Relaxed structures: Ta4NbMo3

One point defect at a time was put into Ta4NbMo3: Ta-on-Nb antisite; Ta vacancy (next to 6 Mo, 2 Nb and 6 Ta). The perfect cell has 32 atoms. Its lattice was held, and the atoms relaxed.

Ta4NbMo3 (Pmmm), relaxed in r2SCAN:
{"group": "Pmmm", "cell": {"a": 3.237, "b": 4.58, "c": 9.157}, "sites": [["Mo", "1h", 0.5, 0.5, 0.5], ["Mo", "2s", 0.5, 0, 0.2496], ["Nb", "1f", 0.5, 0.5, 0], ["Ta", "1a", 0, 0, 0], ["Ta", "1c", 0, 0, 0.5], ["Ta", "2r", 0, 0.5, 0.2577]]}

Ta4NbMo3 (Pmmm), relaxed in PBEsol:
{"group": "Pmmm", "cell": {"a": 3.217, "b": 4.545, "c": 9.094}, "sites": [["Mo", "1h", 0.5, 0.5, 0.5], ["Mo", "2s", 0.5, 0, 0.2501], ["Nb", "1f", 0.5, 0.5, 0], ["Ta", "1a", 0, 0, 0], ["Ta", "1c", 0, 0, 0.5], ["Ta", "2r", 0, 0.5, 0.2568]]}

Ta4NbMo3 (Pmmm), relaxed in r2SCAN+SOC:
{"group": "Pmmm", "cell": {"a": 3.234, "b": 4.579, "c": 9.162}, "sites": [["Mo", "1h", 0.5, 0.5, 0.5], ["Mo", "2s", 0.5, 0, 0.2498], ["Nb", "1f", 0.5, 0.5, 0], ["Ta", "1a", 0, 0, 0], ["Ta", "1c", 0, 0, 0.5], ["Ta", "2r", 0, 0.5, 0.2576]]}

A neutral Ta-on-Nb antisite in Ta4NbMo3 (Pmmm), 32-atom cell, relaxed in r2SCAN:
{"group": "Fmmm", "cell": {"a": 9.161, "b": 12.946, "c": 18.315}, "sites": [["Mo", "8c", 0, 0.25, 0.25], ["Mo", "8i", 0, 0, 0.2501], ["Mo", "16j", 0.25, 0.25, 0.1249], ["Mo", "16n", 0.2493, 0, 0.1244], ["Nb", "4b", 0, 0, 0.5], ["Nb", "8h", 0, 0.2481, 0], ["Ta", "4a", 0, 0, 0], ["Ta", "16k", 0.25, 0.1249, 0.25], ["Ta", "16m", 0, 0.125, 0.1291], ["Ta", "16m", 0, 0.1251, 0.3712], ["Ta", "16o", 0.2491, 0.1254, 0.5]]}

A neutral Ta-on-Nb antisite in Ta4NbMo3 (Pmmm), 32-atom cell, relaxed in PBEsol:
{"group": "Fmmm", "cell": {"a": 9.091, "b": 12.866, "c": 18.189}, "sites": [["Mo", "8c", 0, 0.25, 0.25], ["Mo", "8i", 0, 0, 0.2501], ["Mo", "16j", 0.25, 0.25, 0.1251], ["Mo", "16n", 0.2494, 0, 0.1247], ["Nb", "4b", 0, 0, 0.5], ["Nb", "8h", 0, 0.2487, 0], ["Ta", "4a", 0, 0, 0], ["Ta", "16k", 0.25, 0.1249, 0.25], ["Ta", "16m", 0, 0.125, 0.3716], ["Ta", "16m", 0, 0.1251, 0.1286], ["Ta", "16o", 0.2491, 0.1253, 0.5]]}

A neutral Ta-on-Nb antisite in Ta4NbMo3 (Pmmm), 32-atom cell, relaxed in r2SCAN+SOC:
{"group": "Fmmm", "cell": {"a": 9.159, "b": 12.935, "c": 18.324}, "sites": [["Mo", "8c", 0, 0.25, 0.25], ["Mo", "8i", 0, 0, 0.2501], ["Mo", "16j", 0.25, 0.25, 0.125], ["Mo", "16n", 0.2492, 0, 0.1245], ["Nb", "4b", 0, 0, 0.5], ["Nb", "8h", 0, 0.248, 0], ["Ta", "4a", 0, 0, 0], ["Ta", "16k", 0.25, 0.1249, 0.25], ["Ta", "16m", 0, 0.125, 0.129], ["Ta", "16m", 0, 0.1251, 0.3713], ["Ta", "16o", 0.249, 0.1253, 0.5]]}

A neutral Ta vacancy (next to 6 Mo, 2 Nb and 6 Ta) in Ta4NbMo3 (Pmmm), 32-atom cell, relaxed in r2SCAN:
{"group": "Fmm2", "cell": {"a": 9.161, "b": 12.946, "c": 18.315}, "sites": [["Mo", "8c", 0, 0.1232, 0.9959], ["Mo", "8c", 0, 0.1259, 0.4992], ["Mo", "16e", 0.245, 0.1227, 0.8742], ["Mo", "16e", 0.25, 0.1257, 0.1246], ["Nb", "8c", 0, 0.1159, 0.7574], ["Nb", "8c", 0, 0.1283, 0.2505], ["Ta", "4a", 0, 0, 0.1188], ["Ta", "4a", 0, 0, 0.3783], ["Ta", "4a", 0, 0, 0.6224], ["Ta", "8b", 0.25, 0.25, 0.2514], ["Ta", "8b", 0.25, 0.25, 0.4999], ["Ta", "8c", 0, 0.2487, 0.6224], ["Ta", "8c", 0, 0.249, 0.3791], ["Ta", "8d", 0.2426, 0, 0.2479], ["Ta", "8d", 0.2488, 0, 0.4997]]}

A neutral Ta vacancy (next to 6 Mo, 2 Nb and 6 Ta) in Ta4NbMo3 (Pmmm), 32-atom cell, relaxed in PBEsol:
{"group": "Fmm2", "cell": {"a": 9.091, "b": 12.866, "c": 18.189}, "sites": [["Mo", "8c", 0, 0.1235, 0.9966], ["Mo", "8c", 0, 0.1257, 0.4992], ["Mo", "16e", 0.2453, 0.123, 0.8745], ["Mo", "16e", 0.2498, 0.1257, 0.6245], ["Nb", "8c", 0, 0.1177, 0.7562], ["Nb", "8c", 0, 0.1277, 0.2505], ["Ta", "4a", 0, 0, 0.1196], ["Ta", "4a", 0, 0, 0.3781], ["Ta", "4a", 0, 0, 0.6225], ["Ta", "8b", 0.25, 0.25, 0.2512], ["Ta", "8b", 0.25, 0.25, 0.4997], ["Ta", "8c", 0, 0.2491, 0.6224], ["Ta", "8c", 0, 0.2491, 0.3788], ["Ta", "8d", 0.2442, 0, 0.2485], ["Ta", "8d", 0.2498, 0, 0.4996]]}

A neutral Ta vacancy (next to 6 Mo, 2 Nb and 6 Ta) in Ta4NbMo3 (Pmmm), 32-atom cell, relaxed in r2SCAN+SOC:
{"group": "Fmm2", "cell": {"a": 9.159, "b": 12.935, "c": 18.324}, "sites": [["Mo", "8c", 0, 0.1231, 0.9959], ["Mo", "8c", 0, 0.1259, 0.4992], ["Mo", "16e", 0.245, 0.1228, 0.8743], ["Mo", "16e", 0.25, 0.1257, 0.1246], ["Nb", "8c", 0, 0.1161, 0.7573], ["Nb", "8c", 0, 0.1283, 0.2505], ["Ta", "4a", 0, 0, 0.1189], ["Ta", "4a", 0, 0, 0.3782], ["Ta", "4a", 0, 0, 0.6225], ["Ta", "8b", 0.25, 0.25, 0.2513], ["Ta", "8b", 0.25, 0.25, 0.4998], ["Ta", "8c", 0, 0.2487, 0.6224], ["Ta", "8c", 0, 0.2489, 0.3791], ["Ta", "8d", 0.2425, 0, 0.2479], ["Ta", "8d", 0.2487, 0, 0.4997]]}
